Tetragonal NaCuBi2O2S2 from first principles

NaCuBi2O2S2 was derived from AgCuBi2O2S2 (P-4m2) by replacing Ag by Na.

Method
The geometry is from r2SCAN+D3(BJ) (VASP, 520 eV cutoff) under symmetry constraints. Single-point runs followed with G0W0@r2SCAN (VASP).

Computing times, on virtual CPUs of a shared Intel Xeon server
Method | k-points | One run
r2SCAN+D3(BJ) (VASP) | 7×7×3 | 4.2 min on 1 CPU
revTPSS (VASP) | 7×7×3 | 5.7 min on 1 CPU
N12-SX (VASP) | 4×4×2 | 2.2 min on 16 CPUs
HSE06+D3(BJ) (VASP) | 4×4×2 | 3.3 min on 16 CPUs
G0W0@r2SCAN (VASP) | 5×5×2 | 30 min on 16 CPUs
evGW0@r2SCAN (VASP) | 4×4×2 | 28 min on 16 CPUs
One run is the wall time to compute the 8-atom cell from scratch, at fixed geometry with those k-points, plus any analysis of its bands, orbitals and charges, which differs between methods. Semilocal runs correct the energies, forces and stresses of HSE06+D3(BJ) (VASP) for a coarse k-mesh, and a single run's time leaves them out.

A machine-learned potential finds that this structure, once disturbed, distorts and gains at least 58 meV per atom. The G0W0@r2SCAN gap is rough, as its basis and k-mesh aren't fully converged. Spin-orbit coupling is left out of the properties listed below, though the crystal holds Bi. The formation energy's elemental references include the S8 molecule. Optical values are for the mean permittivity over polarisations, from direct transitions, broadened by 0.1 eV or more, and lack excitons, local fields and phonons. They have a k-mesh of their own (18×18×8), which can leave them a few per cent off. For G0W0@r2SCAN they come from the transitions of r2SCAN+D3(BJ), all moved by the difference between the direct gaps, which can jump by a few tenths of an eV where that gap changes its k-point or its bands. The onset of absorption is not the band gap. In tests on known crystals, it was typically 23% too low in PBEsol and 8% too low in r2SCAN.

Structure
The crystal is tetragonal (P-4m2). Its primitive cell in POSCAR format:
NaCuBi2O2S2
1.0
3.938 0 0
0 3.938 0
0 0 8.6658
O S Cu Na Bi
2 2 1 1 2
Direct
0.5 0.5 0.5
0 0 0.5
0 0.5 0.8204
0.5 0 0.1796
0.5 0.5 0
0 0 0
0 0.5 0.3573
0.5 0 0.6427

Properties
Property | Method and value
Band gap (eV) | r2SCAN+D3(BJ) gives 1.05, G0W0@r2SCAN gives 1.37
Formation energy (eV/atom) | r2SCAN+D3(BJ) gives −0.946
Volume per atom (Å³) | r2SCAN+D3(BJ) gives 16.80
Onset of strong absorption (10 per μm), in eV | r2SCAN+D3(BJ) gives 2.40, G0W0@r2SCAN gives 2.67

In r2SCAN+D3(BJ) the gap is indirect; the valence edge is mainly Cu d and S p. The self-consistent evGW0@r2SCAN in the program VASP gives a band gap of 1.49 eV. The hybrid N12-SX in the program VASP disagrees on the band gap, giving 1.78 eV. The hybrid HSE06+D3(BJ) in the program VASP disagrees on the band gap, giving 1.73 eV. The Bethe-Salpeter method G0W0+BSE in the program VASP has no result, as it failed a test of convergence.

Stability
At 0 K, rev-vdW-DF2 in the program VASP finds it unstable, with imaginary vibration at the zone centre (down to 54i cm⁻¹).